Relaxed structures: MgCd3Se2Te2

In MgCd3Se2Te2, every Cd atom was replaced by Zn, Hg or Pb. Each began in the structure of MgCd3Se2Te2, and the atoms and the lattice relaxed within its symmetry.

MgZn3Se2Te2 (P3m1), held on the lattice of MgCd3Se2Te2, relaxed in PBEsol (GPAW):
{"group": "P3m1", "cell": {"a": 4.424, "c": 28.876}, "sites": [["Mg", "1b", "1/3", "2/3", 0.7338], ["Mg", "1c", "2/3", "1/3", 0.8777], ["Se", "1b", "1/3", "2/3", 0.3457], ["Se", "1c", "2/3", "1/3", 0.2308], ["Se", "1c", "2/3", "1/3", 0.4604], ["Se", "1c", "2/3", "1/3", 0.7035], ["Te", "1b", "1/3", "2/3", 0.1095], ["Te", "1b", "1/3", "2/3", 0.5824], ["Te", "1b", "1/3", "2/3", 0.8363], ["Te", "1c", "2/3", "1/3", 0.9809], ["Zn", "1b", "1/3", "2/3", 0.0142], ["Zn", "1b", "1/3", "2/3", 0.2576], ["Zn", "1b", "1/3", "2/3", 0.4869], ["Zn", "1c", "2/3", "1/3", 0.1425], ["Zn", "1c", "2/3", "1/3", 0.3723], ["Zn", "1c", "2/3", "1/3", 0.6154]]}
